Crystal record: Ba3Sr3SnPb2Ge3 (C2)

This crystal was built from BaSrSnGe (Amm2) by replacing 66.7% of the Sn by Pb in an ordered pattern.

The geometry is from r2SCAN (our DFT code, 500 eV cutoff) under symmetry constraints. Single-point runs followed with the hybrid HSE06 (our DFT code). Values from PBEsol (our DFT code) and the machine-learned potential PET-OMAD-S follow a separate relaxation.

Computing times, on virtual CPUs of a shared AMD EPYC server
Method | k-points | One run
r2SCAN (our DFT code) | 5×5×5 | 2.3 min on 2 CPUs
r2SCAN (GPAW) | 5×5×5 | not given
PBEsol (our DFT code) | 5×5×5 | 2.4 min on 1 CPU
TM (VASP) | 5×5×5 | not given
r2SCAN+rVV10+SOC (our DFT code) | 5×5×5 | 3.2 min on 6 CPUs
HSE06 (our DFT code) | 5×5×5 | 3.4 min on 12 CPUs
PET-OMAD-S | n/a | under 1 s on 1 CPU
One run is the wall time to compute the 12-atom cell from scratch, at fixed geometry with those k-points, plus any analysis of its bands, orbitals and charges, which differs between methods.

HSE06 tends to make a metal's bands too wide and its moments too large, so a GGA is often nearer to measurement. The density of states is a broadened average over interpolated bands, and can be 20% or more from the value at the Fermi level itself.

Property | Method and value
Formation energy (eV/atom) | r2SCAN gives −0.719, PBEsol gives −0.628, PET-OMAD-S gives −0.603
Volume per atom (Å³) | r2SCAN gives 34.95, PBEsol gives 33.59, PET-OMAD-S gives 33.75
Bulk modulus (GPa) | PET-OMAD-S gives 29
Density of states within 0.4 eV of E_F (states/eV per atom) | r2SCAN gives 0.37, HSE06 gives 0.31, PBEsol gives 0.45

It has no band gap in r2SCAN. It has none in HSE06 either.

At 0 K, PET-OMAD-S finds no imaginary vibration in a supercell of 24 atoms.

The crystal is monoclinic (C2). Its primitive cell in fractional coordinates:
a, b, c = 6.79, 8.001, 8.001 Å; α, β, γ = 80.23°, 97.52°, 82.48°
Ge 0.1692 0.7349 0.3974
Ge 0.4974 0.0641 0.0682
Ge 0.8333 0.3965 0.7298
Sr 0.1684 0.4352 0.1055
Sr 0.4983 0.7721 0.7685
Sr 0.8333 0.1038 0.4371
Pb 0 0.7121 0.7143
Pb 0.6667 0.3809 0.0454
Sn 0.3333 0.0417 0.3751
Ba 0.9983 0.0015 0.0022
Ba 0.3333 0.3332 0.6666
Ba 0.6683 0.6689 0.3348